Orthorhombic Pt3AgCu2Al2 from first principles

The starting structure is that of Pt2CuAl (P4/mmm), with 1/4 of the Pt replaced by Ag in one ordered arrangement.

Method
Structure relaxed by r2SCAN in our DFT code. Relaxed separately: the hybrid HSE06 (our DFT code) and PBEsol (our DFT code).

Computing times, on virtual CPUs of a shared AMD EPYC server
Method | k-points | One run
r2SCAN (our DFT code) | 10×10×5 | 1.9 min on 1 CPU
r2SCAN (VASP) | 10×10×5 | not given
PBEsol (our DFT code) | 10×10×5 | 68 s on 1 CPU
rMGGAC (VASP) | 10×10×5 | not given
r2SCAN+rVV10 (our DFT code) | 10×10×5 | 59 s on 1 CPU
HSE06 (our DFT code) | 8×8×4 | 68 s on 4 CPUs
One run is the wall time to compute the 8-atom cell from scratch, at fixed geometry with those k-points, plus any analysis of its bands, orbitals and charges, which differs between methods.

HSE06 tends to make a metal's bands too wide and its moments too large, so a GGA is often nearer to measurement. The density of states is a broadened average over interpolated bands, and can be 20% or more from the value at the Fermi level itself.

Structure
{"space_group": "Pmmm (No. 47)", "abc_angstrom": [3.914, 4.002, 7.178], "angles": [90, 90, 90], "sites": [["Al", "2q", 0, 0, 0.2395], ["Cu", "2t", 0.5, 0.5, 0.2479], ["Ag", "1g", 0, 0.5, 0.5], ["Pt", "1e", 0, 0.5, 0], ["Pt", "1b", 0.5, 0, 0], ["Pt", "1d", 0.5, 0, 0.5]]}

Stability
At 0 K, PBEsol finds no imaginary vibration at the zone centre, though the machine-learned potential MACE-MPA-0 finds a vibration that is very soft or unstable.

Properties
Property | Method and value
Formation energy (eV/atom) | r2SCAN gives −0.568, HSE06 gives −0.653, PBEsol gives −0.554
Volume per atom (Å³) | r2SCAN gives 14.06, HSE06 gives 14.13, PBEsol gives 13.88
Bulk modulus (GPa) | r2SCAN gives 188, HSE06 gives 178, PBEsol gives 195
Density of states at E_F (states/eV per atom) | r2SCAN gives 0.23, HSE06 gives 0.15, PBEsol gives 0.24
Shear modulus (GPa) | r2SCAN gives 76, HSE06 gives 76, PBEsol gives 78
Debye temperature from elasticity (K) | r2SCAN gives 335, HSE06 gives 335, PBEsol gives 339

It has no band gap in r2SCAN. It has none in HSE06 either.